Crystal record: Zn3Hg5Se4Te4 (Cm)

This crystal was derived from Zn2SeTe (Cm; itself made from CdTe by substitution) by replacing 62.5% of the Zn by Hg in an ordered pattern.

How was it computed?
The geometry is from r2SCAN (VASP, 450 eV cutoff) under symmetry constraints. Single-point runs followed with the hybrid HSE06 (VASP). Values from PBEsol (VASP) follow a separate relaxation.

Computing times, on virtual CPUs of a shared Intel Xeon server
Method | k-points | One run
r2SCAN (VASP) | 4×3×3 | not given
r2SCAN (GPAW) | 4×3×3 | 18 min on 8 CPUs
PBEsol (VASP) | 4×3×3 | not given
MS1 (VASP) | 4×3×3 | not given
B1WC (VASP) | 2×2×2 | not given
HSE06 (VASP) | 2×2×2 | not given
One run is the wall time to compute the 16-atom cell from scratch, at fixed geometry with those k-points, plus any analysis of its bands, orbitals and charges, which differs between methods.

Spin-orbit coupling is left out of the properties listed below, though the crystal holds Hg and Te.

What does the calculation predict?
Property | r2SCAN | HSE06 | PBEsol
Band gap (eV) | 0.00 | 0.19 | 0.00
Formation energy (eV/atom) | −0.358 | n/a | −0.267
Volume per atom (Å³) | 29.80 | n/a | 29.12

It has no band gap in r2SCAN.

What is known of its stability?
At 0 K, the machine-learned potential PET-OMAD-S+D3(BJ) finds a vibration that is very soft or unstable. Its r2SCAN energy of mixing from Zn2SeTe and Hg2SeTe in the P3m1 structure is +15 meV/atom.

Where are the atoms?
The crystal is monoclinic, Cm (No. 8), with a = 15.190 Å, b = 8.711 Å, c = 7.208 Å, β = 90.1°. Its sites are Hg 4b (0.1598, 0.257, 0.024), 2a (0.9224, 0, 0.005), 4b (0.3373, 0.247, 0.497); Zn 2a (0.4193, 0, 0.014), 2a (0.0828, 0, 0.477), 2a (0.5815, 0, 0.476); Se 4b (0.1594, 0.251, 0.392), 2a (0.4270, 0, 0.355), 2a (0.9263, 0, 0.379); Te 4b (0.3334, 0.238, 0.887), 2a (0.0876, 0, 0.845), 2a (0.5731, 0, 0.850).